Relaxed structures: Y2ScAlO6

In Y2ScAlO6, one O atom in 36 (3-fold site) was replaced by P, S or Cl. All runs used one cell of 60 atoms, in which the atoms and the lattice relaxed.

Cl substituting for O (3-fold site) in Y2ScAlO6 (C2/m), 1 in 36, spin-polarized, relaxed in r2SCAN+D3(BJ)-ATM:
60
Lattice="-3.2449 0 -8.8115 -4.8473 -8.0638 -0.0294 -4.8473 8.0638 -0.0294" pbc="T T T"
Al -8.116 -5.361 -8.817
Al -8.116 5.361 -8.817
Cl -6.074 0 -8.455
O -6.197 -5.256 -8.232
O -6.197 5.256 -8.232
Y -11.513 0 -7.681
Y -6.582 -2.824 -7.627
Y -6.582 2.824 -7.627
O -8.425 -6.656 -7.459
O -8.461 -4.099 -7.461
O -8.435 -1.287 -7.502
O -8.435 1.287 -7.502
O -8.461 4.099 -7.461
O -8.425 6.656 -7.459
Sc -9.686 -2.667 -6.644
Sc -9.686 2.667 -6.644
Sc -4.721 0 -6.432
O -10.958 -1.27 -5.884
O -10.958 1.27 -5.884
O -6.103 -1.395 -5.773
O -6.103 1.395 -5.773
O -6.105 -4.02 -5.685
O -6.105 4.02 -5.685
Y -7.93 -5.371 -5.557
Y -7.957 0 -5.615
Y -7.93 5.371 -5.557
O -8.362 -2.68 -5.011
O -8.362 2.68 -5.011
O -3.478 0 -4.889
Al -11.241 0 -4.573
Al -6.483 -2.672 -4.427
Al -6.483 2.672 -4.427
O -9.411 0 -3.875
O -4.568 -2.724 -3.837
O -4.568 2.724 -3.837
O -6.693 -6.632 -3.311
O -6.693 6.632 -3.311
Y -4.897 -5.174 -3.242
Y -4.962 0 -3.153
Y -4.897 5.174 -3.242
O -6.899 -3.966 -3.1
O -6.814 -1.366 -3.149
O -6.814 1.366 -3.149
O -6.899 3.966 -3.1
Sc -8.043 0 -2.295
Sc -3.247 -2.556 -2.165
Sc -3.247 2.556 -2.165
Y -1.247 0 -1.667
O -9.257 -1.475 -1.403
O -9.257 1.475 -1.403
O -4.512 -4.003 -1.283
O -4.719 -1.329 -1.304
O -4.719 1.329 -1.304
O -4.512 4.003 -1.283
Y -6.461 -2.767 -1.234
Y -6.461 2.767 -1.234
O -1.903 -2.729 -0.566
O -6.906 0 -0.559
O -1.903 2.729 -0.566
Al -5.171 0 -0.061

Cl substituting for O (3-fold site) in Y2ScAlO6 (C2/m), 1 in 36, spin-polarized, relaxed in PBEsol0:
60
Lattice="-3.2276 0 -8.7494 -4.8187 -8.0043 -0.0302 -4.8187 8.0043 -0.0302" pbc="T T T"
Al -8.069 -5.322 -8.755
Al -8.069 5.322 -8.755
Cl -6.037 0 -8.403
O -6.159 -5.215 -8.174
O -6.159 5.215 -8.174
Y -6.547 -2.802 -7.571
Y -11.454 0 -7.628
Y -6.547 2.802 -7.571
O -8.408 -4.066 -7.405
O -3.559 -1.397 -7.371
O -8.379 -1.279 -7.443
O -8.379 1.279 -7.443
O -3.559 1.397 -7.371
O -8.408 4.066 -7.405
Sc -9.63 -2.648 -6.599
Sc -9.63 2.648 -6.599
Sc -4.698 0 -6.387
O -10.899 -1.262 -5.854
O -10.899 1.262 -5.854
O -6.072 -1.382 -5.737
O -6.072 1.382 -5.737
O -6.071 -3.993 -5.649
Y -7.91 0 -5.577
O -6.071 3.993 -5.649
Y -7.88 -5.332 -5.519
Y -7.88 5.332 -5.519
O -8.317 -2.661 -4.977
O -8.317 2.661 -4.977
O -3.464 0 -4.852
Al -11.178 0 -4.546
Al -6.446 -2.653 -4.396
Al -6.446 2.653 -4.396
O -4.539 -2.708 -3.809
O -9.355 0 -3.846
O -4.539 2.708 -3.809
O -6.65 -6.575 -3.292
O -6.65 6.575 -3.292
Y -4.869 -5.132 -3.219
Y -4.869 5.132 -3.219
O -6.86 -3.939 -3.075
O -6.772 -1.355 -3.121
Y -4.936 0 -3.125
O -6.772 1.355 -3.121
O -6.86 3.939 -3.075
Sc -7.995 0 -2.278
Sc -3.227 -2.535 -2.15
Sc -3.227 2.535 -2.15
Y -1.242 0 -1.668
O -9.206 -1.461 -1.399
O -9.206 1.461 -1.399
O -4.485 -3.972 -1.282
O -4.694 -1.324 -1.296
O -4.694 1.324 -1.296
O -4.485 3.972 -1.282
Y -6.42 -2.751 -1.227
Y -6.42 2.751 -1.227
O -1.896 -2.714 -0.564
O -6.869 0 -0.555
O -1.896 2.714 -0.564
Al -5.14 0 -0.059
